Relaxed structures: AlBN2

One point defect at a time was put into AlBN2: B vacancy; Al vacancy. The perfect cell has 64 atoms. Its lattice was held, and the atoms relaxed.

A neutral B vacancy in AlBN2 (P-4m2), 64-atom cell, spin-polarized, relaxed in PBEsol (VASP):
{"group": "I-4m2", "cell": {"a": 11.182, "c": 8.252}, "sites": [["Al", "8g", 0.1245, 0.1245, 0], ["Al", "8g", 0.125, 0.125, 0.5], ["Al", "16j", 0.1259, 0.373, 0.4997], ["B", "2c", 0, 0.5, 0.25], ["B", "4e", 0, 0, 0.2506], ["B", "8h", 0.2492, 0.2508, 0.75], ["B", "8i", 0, 0.2412, 0.7518], ["B", "8i", 0, 0.2493, 0.2511], ["N", "8i", 0, 0.1177, 0.8529], ["N", "8i", 0, 0.1259, 0.3562], ["N", "8i", 0, 0.3404, 0.8739], ["N", "8i", 0, 0.3762, 0.3557], ["N", "16j", 0.1247, 0.249, 0.6455], ["N", "16j", 0.126, 0.2488, 0.1477]]}

A neutral Al vacancy in AlBN2 (P-4m2), 64-atom cell, spin-polarized, relaxed in PBEsol (VASP):
{"group": "I-4m2", "cell": {"a": 11.182, "c": 8.252}, "sites": [["Al", "2b", 0, 0, 0.5], ["Al", "4f", 0, 0.5, 0.5002], ["Al", "8g", 0.2491, 0.2491, 0], ["Al", "8i", 0, 0.2372, 0.9986], ["Al", "8i", 0, 0.252, 0.4984], ["B", "8h", 0.1249, 0.3751, 0.75], ["B", "8h", 0.1265, 0.3735, 0.25], ["B", "16j", 0.1216, 0.1244, 0.7467], ["N", "8i", 0, 0.1202, 0.1595], ["N", "8i", 0, 0.1269, 0.6407], ["N", "8i", 0, 0.3712, 0.1441], ["N", "8i", 0, 0.3753, 0.6458], ["N", "16j", 0.1246, 0.2483, 0.8536], ["N", "16j", 0.1255, 0.2509, 0.3555]]}
